Hexagonal Ta4Nb2C3N3 from first principles

Ta4Nb2C3N3 was built from Ta2NbN3 (P-62m; itself made from TaN by substitution) by making a 1 + 1 superlattice of N and C (0001) planes.

Quantum ESPRESSO relaxed the cell in PBEsol, with GBRV 1.5 ultrasoft PBEsol pseudopotentials, cutoffs of 50 Ry for the orbitals and 400 Ry for the density, and Gaussian smearing of 0.1 eV. A copy was also relaxed with the machine-learned potential PET-OMat-S.

Computing times, on virtual CPUs of a shared server
Method | k-points | One run
PBEsol (Quantum ESPRESSO) | 8×8×6 | 2.3 min on 8 CPUs
r2SCAN+rVV10 (VASP) | 8×8×6 | not given
PET-OMat-S | n/a | under 1 s on 1 CPU
One run is the wall time to compute the 12-atom cell from scratch, at fixed geometry with those k-points, plus any analysis of its bands, orbitals and charges, which differs between methods.

The density of states is a broadened average over interpolated bands, and can be 20% or more from the value at the Fermi level itself. The formation energy's elemental references include diamond-cubic C.

Hexagonal, P-62m (No. 189), with a = 5.154 Å, c = 5.704 Å
C 3f (0, 0.3350, 0)
N 3g (0, 0.3377, 1/2)
Nb 2e (0, 0, 0.248)
Ta 4h (1/3, 2/3, 0.247)

Formation energy (eV/atom): PBEsol gives −0.842, PET-OMat-S gives −0.778
Volume per atom (Å³): PBEsol gives 10.94, PET-OMat-S gives 11.30
Bulk modulus (GPa): PET-OMat-S gives 305
Density of states within 0.4 eV of E_F (states/eV per atom): PBEsol gives 0.49

It has no band gap in PBEsol, and the states at the Fermi level are mainly Ta d and Nb d.

At 0 K, PET-OMat-S finds no imaginary vibration in a supercell of 48 atoms.